Relaxed structures: Ru3Rh2Co5

The amount of Fe in Ru3Rh2Co5 was varied, by putting it in place of one Ru atom (site 3 of 3) in cells of 30 and 20 atoms. In each cell the atoms and the lattice relaxed.

Fe substituting for Ru (site 3 of 3) in Ru3Rh2Co5 (P3m1), 11.1% Fe, spin-polarized, relaxed in r2SCAN:
{"group": "P31m", "cell": {"a": 4.537, "c": 20.702}, "sites": [["Co", "1a", 0, 0, 0.3506], ["Co", "1a", 0, 0, 0.5502], ["Co", "1a", 0, 0, 0.7487], ["Co", "2b", "1/3", "2/3", 0.3508], ["Co", "2b", "1/3", "2/3", 0.5503], ["Co", "2b", "1/3", "2/3", 0.7505], ["Co", "3c", 0, 0.667, 0.2585], ["Co", "3c", 0, 0.6725, 0.8421], ["Fe", "1a", 0, 0, 0.9424], ["Rh", "1a", 0, 0, 0.1572], ["Rh", "2b", "1/3", "2/3", 0.1585], ["Rh", "3c", 0, 0.6687, 0.0466], ["Ru", "2b", "1/3", "2/3", 0.9431], ["Ru", "3c", 0, 0.6663, 0.6487], ["Ru", "3c", 0, 0.6667, 0.4522]]}

Fe substituting for Ru (site 3 of 3) in Ru3Rh2Co5 (P3m1), 11.1% Fe, spin-polarized, relaxed in PBEsol (doubtful):
{"group": "P31m", "cell": {"a": 4.51, "c": 20.33}, "sites": [["Co", "1a", 0, 0, 0.2508], ["Co", "1a", 0, 0, 0.4492], ["Co", "1a", 0, 0, 0.6483], ["Co", "2b", "1/3", "2/3", 0.2508], ["Co", "2b", "1/3", "2/3", 0.4492], ["Co", "2b", "1/3", "2/3", 0.6483], ["Co", "3c", 0, 0.3271, 0.1562], ["Co", "3c", 0, 0.3335, 0.7417], ["Fe", "1a", 0, 0, 0.058], ["Rh", "1a", 0, 0, 0.8432], ["Rh", "2b", "1/3", "2/3", 0.8428], ["Rh", "3c", 0, 0.3303, 0.954], ["Ru", "2b", "1/3", "2/3", 0.0587], ["Ru", "3c", 0, 0.3332, 0.5482], ["Ru", "3c", 0, 0.3336, 0.3502]]}

Fe substituting for Ru (site 3 of 3) in Ru3Rh2Co5 (P3m1), 16.7% Fe, spin-polarized, relaxed in r2SCAN:
20
Lattice="2.6201 0 0 -1.3101 2.2691 0 0 0 41.3475" pbc="T T T"
Rh 0 1.513 0.973
Rh 1.31 0.756 3.268
Co 0 1.513 5.346
Co 1.31 0.756 7.252
Ru 0 1.513 9.355
Co 1.31 0.756 11.385
Ru 0 1.513 13.42
Co 1.31 0.756 15.529
Co 0 1.513 17.424
Fe 1.31 0.756 19.503
Rh 0 1.513 21.627
Rh 1.31 0.756 23.923
Co 0 1.513 26.005
Co 1.31 0.756 27.909
Ru 0 1.513 30.012
Co 1.31 0.756 32.045
Ru 0 1.513 34.08
Co 1.31 0.756 36.169
Co 0 1.513 38.093
Ru 1.31 0.756 40.158

Fe substituting for Ru (site 3 of 3) in Ru3Rh2Co5 (P3m1), 16.7% Fe, spin-polarized, relaxed in PBEsol (doubtful):
20
Lattice="2.6039 0 0 -1.302 2.2551 0 0 0 40.6338" pbc="T T T"
Rh 0 1.503 0.963
Rh 1.302 0.752 3.224
Co 0 1.503 5.282
Co 1.302 0.752 7.185
Ru 0 1.503 9.22
Co 1.302 0.752 11.232
Ru 0 1.503 13.249
Co 1.302 0.752 15.267
Co 0 1.503 17.178
Fe 1.302 0.752 19.15
Rh 0 1.503 21.209
Rh 1.302 0.752 23.459
Co 0 1.503 25.526
Co 1.302 0.752 27.423
Ru 0 1.503 29.457
Co 1.302 0.752 31.471
Ru 0 1.503 33.484
Co 1.302 0.752 35.506
Co 0 1.503 37.421
Ru 1.302 0.752 39.433
